Crystal record: Ca2CoWO6 (Fm-3m)

Ca2CoWO6 was built from Ba2CoWO6 (Fm-3m) by replacing Ba by Ca.

How was it computed?
r2SCAN: meta-GGA DFT (VASP), gave the structure
PET-OMat-S: machine-learned potential, relaxed for itself

Computing times, on virtual CPUs of a shared Intel Xeon server
Method | k-points | One run
r2SCAN (VASP) | 7×7×7 | 2.8 min on 6 CPUs
PET-OMat-S | n/a | under 1 s on 1 CPU
One run is the wall time to compute the 10-atom cell from scratch, at fixed geometry with those k-points, plus any analysis of its bands, orbitals and charges, which differs between methods.

A machine-learned potential finds that this structure, once disturbed, distorts and gains at least 112 meV per atom. r2SCAN tends to overstate a metal's moments. r2SCAN often misses the gap of magnetic compounds like this one. Bulk Ca2CoWO6 was computed with parallel spins. At its relaxed geometry under PBEsol, one antiparallel start ends within 15 meV per magnetic atom, so the true order is left open. That test may not hold for r2SCAN, which finds much larger moments.

What does the calculation predict?
Formation energy (eV/atom): r2SCAN gives −2.523
Spin moment per atom (μB): r2SCAN gives 0.30
Volume per atom (Å³): r2SCAN gives 11.82, PET-OMat-S gives 12.37
Bulk modulus (GPa): PET-OMat-S gives 149

It has no band gap in r2SCAN, and the states at the Fermi level are mainly Co d.

What has been measured?
A sample of this composition has been made, with a cell that fits P21/c (Martinez-Lope et al., 2003).

What is known of its stability?
At 0 K, PET-OMat-S finds it unstable, with imaginary vibration at the zone centre (down to 211i cm⁻¹).

Where are the atoms?
{"space_group": "Fm-3m (No. 225)", "abc_angstrom": [7.79, 7.79, 7.79], "angles": [90, 90, 90], "sites": [["O", "24e", 0, 0, 0.2547], ["Co", "4a", 0, 0, 0], ["Ca", "8c", 0.25, 0.25, 0.25], ["W", "4b", 0, 0, 0.5]]}